Relaxed structures: Ba2SrFe3O9

Shear strain was applied to Ba2SrFe3O9 between [11-20] and [1-100]. The strain is the decrease of the right angle between them, in hundredths of a radian. Indices refer to the conventional cell of the ordered crystal (P-3m1). On the cubic axes of the simpler crystal in which Sr and Ba aren't told apart, [11-20] is of the type <110> and [1-100] is of the type <211>. Only the atoms relaxed in the strained cells.

Ba2SrFe3O9 (P-3m1), +0.75% shear strain between [11-20] and [1-100], spin-polarized, relaxed in r2SCAN (doubtful: the cell's symmetry or starting geometry may have kept it from a lower structure):
{"group": "P-1", "cell": {"a": 5.506, "b": 5.524, "c": 6.757, "alpha": 90.0, "beta": 90.0, "gamma": 119.68}, "sites": [["Ba", "2i", 0.3333, 0.6667, 0.3337], ["Fe", "1b", 0, 0, 0.5], ["Fe", "2i", 0.3333, 0.667, 0.8353], ["O", "1c", 0, 0.5, 0], ["O", "1d", 0.5, 0, 0], ["O", "1e", 0.5, 0.5, 0], ["O", "2i", 0.1644, 0.3287, 0.6715], ["O", "2i", 0.1651, 0.8347, 0.672], ["O", "2i", 0.3297, 0.1649, 0.3282], ["Sr", "1a", 0, 0, 0]]}

Ba2SrFe3O9 (P-3m1), +0.75% shear strain between [11-20] and [1-100], spin-polarized, relaxed in PBEsol:
{"group": "P-1", "cell": {"a": 5.434, "b": 5.452, "c": 6.669, "alpha": 90.0, "beta": 90.0, "gamma": 119.68}, "sites": [["Ba", "2i", 0.3333, 0.6667, 0.3338], ["Fe", "1b", 0, 0, 0.5], ["Fe", "2i", 0.3333, 0.6668, 0.8351], ["O", "1c", 0, 0.5, 0], ["O", "1d", 0.5, 0, 0], ["O", "1e", 0.5, 0.5, 0], ["O", "2i", 0.1647, 0.3294, 0.6714], ["O", "2i", 0.1649, 0.8351, 0.6715], ["O", "2i", 0.3296, 0.1648, 0.3286], ["Sr", "1a", 0, 0, 0]]}

Ba2SrFe3O9 (P-3m1), +1.5% shear strain between [11-20] and [1-100], spin-polarized, relaxed in r2SCAN (doubtful: the cells may differ in a second way, such as a distortion that only some of them made, so their differences needn't come from the stated change):
{"group": "P-1", "cell": {"a": 5.488, "b": 5.524, "c": 6.757, "alpha": 90.0, "beta": 90.0, "gamma": 119.35}, "sites": [["Ba", "2i", 0.3331, 0.6669, 0.3338], ["Fe", "1b", 0, 0, 0.5], ["Fe", "2i", 0.3349, 0.6699, 0.8365], ["O", "1c", 0, 0.5, 0], ["O", "1d", 0.5, 0, 0], ["O", "1e", 0.5, 0.5, 0], ["O", "2i", 0.1576, 0.3133, 0.6671], ["O", "2i", 0.1705, 0.8268, 0.676], ["O", "2i", 0.3307, 0.168, 0.3275], ["Sr", "1a", 0, 0, 0]]}

Ba2SrFe3O9 (P-3m1), +1.5% shear strain between [11-20] and [1-100], spin-polarized, relaxed in PBEsol:
{"group": "P-1", "cell": {"a": 5.416, "b": 5.452, "c": 6.669, "alpha": 90.0, "beta": 90.0, "gamma": 119.35}, "sites": [["Ba", "2i", 0.3333, 0.6667, 0.3338], ["Fe", "1b", 0, 0, 0.5], ["Fe", "2i", 0.3333, 0.6669, 0.8351], ["O", "1c", 0, 0.5, 0], ["O", "1d", 0.5, 0, 0], ["O", "1e", 0.5, 0.5, 0], ["O", "2i", 0.1646, 0.3292, 0.6713], ["O", "2i", 0.1649, 0.8351, 0.6715], ["O", "2i", 0.3296, 0.1648, 0.3286], ["Sr", "1a", 0, 0, 0]]}

Ba2SrFe3O9 (P-3m1), +2.25% shear strain between [11-20] and [1-100], spin-polarized, relaxed in r2SCAN (doubtful: the cells may differ in a second way, such as a distortion that only some of them made, so their differences needn't come from the stated change):
{"group": "P-1", "cell": {"a": 5.47, "b": 5.524, "c": 6.757, "alpha": 90.0, "beta": 90.0, "gamma": 119.03}, "sites": [["Ba", "2i", 0.3331, 0.6669, 0.3341], ["Fe", "1b", 0, 0, 0.5], ["Fe", "2i", 0.3354, 0.6707, 0.8367], ["O", "1c", 0, 0.5, 0], ["O", "1d", 0.5, 0, 0], ["O", "1e", 0.5, 0.5, 0], ["O", "2i", 0.156, 0.3102, 0.666], ["O", "2i", 0.1708, 0.8256, 0.6762], ["O", "2i", 0.3315, 0.1688, 0.3275], ["Sr", "1a", 0, 0, 0]]}

Ba2SrFe3O9 (P-3m1), +2.25% shear strain between [11-20] and [1-100], spin-polarized, relaxed in PBEsol:
{"group": "P-1", "cell": {"a": 5.399, "b": 5.452, "c": 6.669, "alpha": 90.0, "beta": 90.0, "gamma": 119.03}, "sites": [["Ba", "2i", 0.3333, 0.6666, 0.3338], ["Fe", "1b", 0, 0, 0.5], ["Fe", "2i", 0.3333, 0.6671, 0.8352], ["O", "1c", 0, 0.5, 0], ["O", "1d", 0.5, 0, 0], ["O", "1e", 0.5, 0.5, 0], ["O", "2i", 0.1645, 0.329, 0.6713], ["O", "2i", 0.1649, 0.835, 0.6716], ["O", "2i", 0.3297, 0.1648, 0.3286], ["Sr", "1a", 0, 0, 0]]}
